Computed properties of Mg10ZnCdO12 (P-1)

Mg10ZnCdO12 was built from Mg5ZnO6 (C2/m; itself made from MgO by substitution) by replacing 50% of the Zn by Cd in an ordered pattern.

How was it computed?
Structure relaxed by PBE in the program VASP. Also run on that structure: the hybrid HSE06@PBE (GPAW). Relaxed separately: the machine-learned potential SevenNet-0+D3(BJ).

Computing times, on virtual CPUs of a shared server
Method | k-points | One run
PBE (VASP) | 4×5×3 | not given
rSCAN (VASP) | 4×5×3 | not given
HSE06@PBE (GPAW) | 3×3×2 | 9.6 min on 8 CPUs
SevenNet-0+D3(BJ) | n/a | 1 s on 1 CPU
One run is the wall time to compute the 24-atom cell from scratch, at fixed geometry with those k-points, plus any analysis of its bands, orbitals and charges, which differs between methods.

Where are the atoms?
data_Mg10ZnCdO12
_symmetry_space_group_name_H-M 'P-1'
_symmetry_Int_Tables_number 2
_cell_length_a 6.092
_cell_length_b 6.095
_cell_length_c 8.066
_cell_angle_alpha 100.85
_cell_angle_beta 100.88
_cell_angle_gamma 119.98
loop_
_atom_site_label
_atom_site_fract_x
_atom_site_fract_y
_atom_site_fract_z
O1 0.2512 0.2531 0.5031
O2 0.247 0.7466 0.4993
O3 0.4202 0.7676 0.1801
O4 0.0625 0.232 0.8202
O5 0.4132 0.239 0.1762
O6 0.9153 0.2467 0.1672
Mg1 0.3326 0.5003 0.3352
Mg2 0.165 0.4999 0.6656
Mg3 0.3364 0.0035 0.3389
Mg4 0.8368 0.0044 0.3379
Mg5 0 0 0
Mg6 0.5 0 0
Cd1 0.5 0.5 0
Zn1 0 0.5 0

What does the calculation predict?
Property | PBE | HSE06@PBE | SevenNet-0+D3(BJ)
Band gap (eV) | 3.03 | 4.68 | n/a
Formation energy (eV/atom) | −2.438 | n/a | −2.573
Volume per atom (Å³) | 10.01 | n/a | 9.73
Bulk modulus (GPa) | n/a | n/a | 147

In PBE the gap is direct in this ordered cell; the valence edge is mainly O p; the conduction edge is mainly O s and Mg s.

What is known of its stability?
At 0 K, SevenNet-0+D3(BJ) finds no imaginary vibration at the zone centre. Its PBE energy of mixing from Mg5ZnO6 and Mg5CdO6 in the C2/m structure is +6 meV/atom.